Relaxed structures: Ca6NbO8

One point defect at a time was put into Ca6NbO8: O vacancy (6-fold site); Nb interstitial; C interstitial. The perfect cell has 30 atoms. Its lattice was held, and the atoms relaxed.

Ca6NbO8 (I4/mmm), relaxed in r2SCAN (VASP):
{"group": "I4/mmm", "cell": {"a": 6.722, "c": 9.506}, "sites": [["Ca", "4c", 0, 0.5, 0], ["Ca", "8f", 0.25, 0.25, 0.25], ["Nb", "2a", 0, 0, 0], ["O", "4d", 0, 0.5, 0.25], ["O", "4e", 0, 0, 0.2179], ["O", "8h", 0.2177, 0.2177, 0]]}

Ca6NbO8 (I4/mmm), relaxed in PBEsol (Quantum ESPRESSO):
{"group": "I4/mmm", "cell": {"a": 6.664, "c": 9.424}, "sites": [["Ca", "4c", 0, 0.5, 0], ["Ca", "8f", 0.25, 0.25, 0.25], ["Nb", "2a", 0, 0, 0], ["O", "4d", 0, 0.5, 0.25], ["O", "4e", 0, 0, 0.2187], ["O", "8h", 0.2185, 0.2185, 0]]}

A neutral O vacancy (6-fold site) in Ca6NbO8 (I4/mmm), 30-atom cell, relaxed in r2SCAN (VASP):
{"group": "P-4m2", "cell": {"a": 6.722, "c": 9.506}, "sites": [["Ca", "2e", 0, 0, 0.2541], ["Ca", "2f", 0.5, 0.5, 0.2514], ["Ca", "4h", 0.2531, 0.2531, 0], ["Ca", "4i", 0.2505, 0.2505, 0.5], ["Nb", "2g", 0, 0.5, 0.2503], ["O", "1b", 0.5, 0.5, 0], ["O", "1c", 0.5, 0.5, 0.5], ["O", "1d", 0, 0, 0.5], ["O", "2g", 0, 0.5, 0.0334], ["O", "2g", 0, 0.5, 0.4686], ["O", "8l", 0.2178, 0.2828, 0.2508]]}

A neutral O vacancy (6-fold site) in Ca6NbO8 (I4/mmm), 30-atom cell, relaxed in PBEsol (Quantum ESPRESSO):
{"group": "P-4m2", "cell": {"a": 6.664, "c": 9.424}, "sites": [["Ca", "2e", 0, 0, 0.2543], ["Ca", "2f", 0.5, 0.5, 0.2515], ["Ca", "4h", 0.2533, 0.2533, 0], ["Ca", "4i", 0.2505, 0.2505, 0.5], ["Nb", "2g", 0, 0.5, 0.2504], ["O", "1b", 0.5, 0.5, 0], ["O", "1c", 0.5, 0.5, 0.5], ["O", "1d", 0, 0, 0.5], ["O", "2g", 0, 0.5, 0.0327], ["O", "2g", 0, 0.5, 0.4694], ["O", "8l", 0.2185, 0.2821, 0.2507]]}

A neutral Nb interstitial in Ca6NbO8 (I4/mmm), 30-atom cell, relaxed in r2SCAN (VASP):
{"group": "P4/mmm", "cell": {"a": 6.722, "c": 9.506}, "sites": [["Ca", "2e", 0, 0.5, 0.5], ["Ca", "2f", 0, 0.5, 0], ["Ca", "8r", 0.2483, 0.2483, 0.2523], ["Nb", "1a", 0, 0, 0], ["Nb", "1b", 0, 0, 0.5], ["Nb", "1d", 0.5, 0.5, 0.5], ["O", "2g", 0, 0, 0.2273], ["O", "2h", 0.5, 0.5, 0.2876], ["O", "4i", 0, 0.5, 0.2466], ["O", "4j", 0.2153, 0.2153, 0], ["O", "4k", 0.2633, 0.2633, 0.5]]}

A neutral Nb interstitial in Ca6NbO8 (I4/mmm), 30-atom cell, relaxed in PBEsol (Quantum ESPRESSO):
{"group": "P4/mmm", "cell": {"a": 6.664, "c": 9.424}, "sites": [["Ca", "2e", 0, 0.5, 0.5], ["Ca", "2f", 0, 0.5, 0], ["Ca", "8r", 0.2487, 0.2487, 0.252], ["Nb", "1a", 0, 0, 0], ["Nb", "1b", 0, 0, 0.5], ["Nb", "1d", 0.5, 0.5, 0.5], ["O", "2g", 0, 0, 0.2306], ["O", "2h", 0.5, 0.5, 0.2851], ["O", "4i", 0, 0.5, 0.2468], ["O", "4j", 0.2166, 0.2166, 0], ["O", "4k", 0.2631, 0.2631, 0.5]]}

A neutral C interstitial in Ca6NbO8 (I4/mmm), 30-atom cell, relaxed in r2SCAN (VASP):
{"group": "Amm2", "cell": {"a": 9.506, "b": 9.506, "c": 9.506}, "sites": [["C", "2b", 0.5, 0, 0.292], ["Ca", "4c", 0.2496, 0, 0.2554], ["Ca", "4c", 0.2567, 0, 0.7519], ["Ca", "4d", 0, 0.2485, 0.753], ["Ca", "4e", 0.5, 0.2454, 0.7543], ["Ca", "8f", 0.2569, 0.2495, 0.0046], ["Nb", "2a", 0, 0, 0.002], ["Nb", "2b", 0.5, 0, 0.4884], ["O", "2a", 0, 0, 0.2157], ["O", "2a", 0, 0, 0.7907], ["O", "2b", 0.5, 0, 0.1517], ["O", "2b", 0.5, 0, 0.7314], ["O", "4c", 0.2086, 0, 0.0012], ["O", "4c", 0.2755, 0, 0.5083], ["O", "4d", 0, 0.2122, 0.0036], ["O", "4e", 0.5, 0.2177, 0.509], ["O", "8f", 0.2462, 0.2494, 0.7544]]}

A neutral C interstitial in Ca6NbO8 (I4/mmm), 30-atom cell, relaxed in PBEsol (Quantum ESPRESSO):
{"group": "Amm2", "cell": {"a": 9.424, "b": 9.424, "c": 9.424}, "sites": [["C", "2b", 0.5, 0, 0.2902], ["Ca", "4c", 0.2497, 0, 0.2559], ["Ca", "4c", 0.2568, 0, 0.7518], ["Ca", "4d", 0, 0.2484, 0.7531], ["Ca", "4e", 0.5, 0.2457, 0.7546], ["Ca", "8f", 0.2571, 0.2495, 0.0046], ["Nb", "2a", 0, 0, 0.0022], ["Nb", "2b", 0.5, 0, 0.4895], ["O", "2a", 0, 0, 0.2171], ["O", "2a", 0, 0, 0.7895], ["O", "2b", 0.5, 0, 0.1498], ["O", "2b", 0.5, 0, 0.7316], ["O", "4c", 0.2101, 0, 0.0011], ["O", "4c", 0.2752, 0, 0.5084], ["O", "4d", 0, 0.2135, 0.0037], ["O", "4e", 0.5, 0.2186, 0.5092], ["O", "8f", 0.2463, 0.2494, 0.7544]]}
